Relaxed structures: CaAl2Se4

In CaAl2Se4, every Ca atom was replaced by Mg or Cd. Each began in the structure of CaAl2Se4, and the atoms and the lattice relaxed within its symmetry.

CaAl2Se4 (Cccm), relaxed in HSE06 (our DFT code):
{"group": "Cccm", "cell": {"a": 6.222, "b": 10.685, "c": 10.687}, "sites": [["Al", "8l", 0.0014, 0.2617, 0.5], ["Ca", "4a", 0, 0, 0.25], ["Se", "8k", 0.25, 0.25, 0.3291], ["Se", "8l", 0.231, 0.0801, 0]]}

CaAl2Se4 (Cccm), relaxed in BLYP (VASP):
{"group": "Cccm", "cell": {"a": 6.367, "b": 11.053, "c": 11.032}, "sites": [["Al", "8l", 0.0013, 0.2624, 0.5], ["Ca", "4a", 0, 0, 0.25], ["Se", "8k", 0.25, 0.25, 0.3325], ["Se", "8l", 0.2285, 0.0839, 0]]}

MgAl2Se4 (Cccm), unstable to distortion according to a learned potential, relaxed in PBEsol (our DFT code):
{"group": "Cccm", "cell": {"a": 6.212, "b": 10.236, "c": 10.05}, "sites": [["Al", "8l", 0.0012, 0.2649, 0.5], ["Mg", "4a", 0, 0, 0.25], ["Se", "8k", 0.25, 0.25, 0.3179], ["Se", "8l", 0.226, 0.0709, 0]]}

MgAl2Se4 (Cccm), unstable to distortion according to a learned potential, relaxed in r2SCAN (our DFT code):
{"group": "Cccm", "cell": {"a": 6.238, "b": 10.404, "c": 10.223}, "sites": [["Al", "8l", 0.0011, 0.2643, 0.5], ["Mg", "4a", 0, 0, 0.25], ["Se", "8k", 0.25, 0.25, 0.3225], ["Se", "8l", 0.2263, 0.0754, 0]]}

MgAl2Se4 (Cccm), unstable to distortion according to a learned potential, relaxed in BLYP (VASP):
{"group": "Cccm", "cell": {"a": 6.377, "b": 10.779, "c": 10.548}, "sites": [["Al", "8l", 0.0014, 0.2649, 0.5], ["Mg", "4a", 0, 0, 0.25], ["Se", "8k", 0.25, 0.25, 0.326], ["Se", "8l", 0.2235, 0.0796, 0]]}

CdAl2Se4 (Cccm), unstable to distortion according to a learned potential, relaxed in HSE06 (our DFT code):
{"group": "Cccm", "cell": {"a": 6.244, "b": 10.55, "c": 10.315}, "sites": [["Al", "8l", 0.0012, 0.2627, 0.5], ["Cd", "4a", 0, 0, 0.25], ["Se", "8k", 0.25, 0.25, 0.3239], ["Se", "8l", 0.2284, 0.0774, 0]]}

CdAl2Se4 (Cccm), unstable to distortion according to a learned potential, relaxed in PBEsol (our DFT code):
{"group": "Cccm", "cell": {"a": 6.226, "b": 10.369, "c": 10.158}, "sites": [["Al", "8l", 0.0011, 0.263, 0.5], ["Cd", "4a", 0, 0, 0.25], ["Se", "8k", 0.25, 0.25, 0.3195], ["Se", "8l", 0.2291, 0.0729, 0]]}

CdAl2Se4 (Cccm), unstable to distortion according to a learned potential, relaxed in r2SCAN (our DFT code):
{"group": "Cccm", "cell": {"a": 6.249, "b": 10.546, "c": 10.374}, "sites": [["Al", "8l", 0.0012, 0.2625, 0.5], ["Cd", "4a", 0, 0, 0.25], ["Se", "8k", 0.25, 0.25, 0.3247], ["Se", "8l", 0.2295, 0.0775, 0]]}

CdAl2Se4 (Cccm), unstable to distortion according to a learned potential, relaxed in BLYP (VASP):
{"group": "Cccm", "cell": {"a": 6.388, "b": 11.054, "c": 10.918}, "sites": [["Al", "8l", 0.0015, 0.2622, 0.5], ["Cd", "4a", 0, 0, 0.25], ["Se", "8k", 0.25, 0.25, 0.3309], ["Se", "8l", 0.228, 0.0838, 0]]}
